Relaxed structures: TiAl

In TiAl, every Ti atom was replaced by Nb or Ag. Each began in the structure of TiAl, and the atoms and the lattice relaxed within its symmetry.

TiAl (I41/amd), relaxed in RPBE (SIESTA):
{"group": "I4_1/amd", "origin": 2, "cell": {"a": 3.884, "c": 8.883}, "sites": [["Al", "4b", 0, 0.25, 0.375], ["Ti", "4a", 0, 0.25, 0.875]]}

NbAl (I41/amd), relaxed in r2SCAN (our DFT code):
{"group": "I4_1/amd", "origin": 2, "cell": {"a": 3.93, "c": 8.699}, "sites": [["Al", "4b", 0, 0.25, 0.375], ["Nb", "4a", 0, 0.25, 0.875]]}

NbAl (I41/amd), relaxed in RPBE (SIESTA):
{"group": "I4_1/amd", "origin": 2, "cell": {"a": 3.958, "c": 8.774}, "sites": [["Al", "4b", 0, 0.25, 0.375], ["Nb", "4a", 0, 0.25, 0.875]]}

AgAl (I41/amd), relaxed in RPBE (SIESTA):
{"group": "I4_1/amd", "origin": 2, "cell": {"a": 4.097, "c": 8.402}, "sites": [["Ag", "4a", 0, 0.25, 0.875], ["Al", "4b", 0, 0.25, 0.375]]}
